Relaxed structures: FeCo2PtNi4

In FeCo2PtNi4, one Fe atom in 4 was replaced by Mn or Zn. All runs used one cell of 32 atoms, in which the atoms and the lattice relaxed.

FeCo2PtNi4 (Pmmm), spin-polarized, relaxed in PBEsol:
{"group": "Pmmm", "cell": {"a": 3.534, "b": 3.597, "c": 7.026}, "sites": [["Co", "2s", 0.5, 0, 0.2611], ["Fe", "1c", 0, 0, 0.5], ["Ni", "1f", 0.5, 0.5, 0], ["Ni", "1h", 0.5, 0.5, 0.5], ["Ni", "2r", 0, 0.5, 0.2586], ["Pt", "1a", 0, 0, 0]]}

Mn substituting for Fe in FeCo2PtNi4 (Pmmm), 1 in 4, spin-polarized, relaxed in PBEsol:
{"group": "Fmmm", "cell": {"a": 7.191, "b": 14.082, "c": 14.145}, "sites": [["Co", "16m", 0, 0.1196, 0.1249], ["Co", "16m", 0, 0.1206, 0.3738], ["Fe", "4a", 0, 0, 0], ["Fe", "8i", 0, 0, 0.2503], ["Mn", "4b", 0, 0, 0.5], ["Ni", "16j", 0.25, 0.25, 0.125], ["Ni", "16k", 0.25, 0.1208, 0.25], ["Ni", "16n", 0.2494, 0, 0.1255], ["Ni", "16o", 0.2493, 0.1213, 0], ["Pt", "8c", 0, 0.25, 0.25], ["Pt", "8h", 0, 0.2495, 0.5]]}

Zn substituting for Fe in FeCo2PtNi4 (Pmmm), 1 in 4, spin-polarized, relaxed in PBEsol:
{"group": "Fmmm", "cell": {"a": 7.185, "b": 14.071, "c": 14.171}, "sites": [["Co", "16m", 0, 0.1196, 0.1247], ["Co", "16m", 0, 0.121, 0.373], ["Fe", "4a", 0, 0, 0], ["Fe", "8i", 0, 0, 0.2497], ["Ni", "16j", 0.25, 0.25, 0.1249], ["Ni", "16k", 0.25, 0.1209, 0.25], ["Ni", "16n", 0.2479, 0, 0.1264], ["Ni", "16o", 0.2487, 0.1217, 0], ["Pt", "8c", 0, 0.25, 0.25], ["Pt", "8h", 0, 0.2496, 0.5], ["Zn", "4b", 0, 0, 0.5]]}
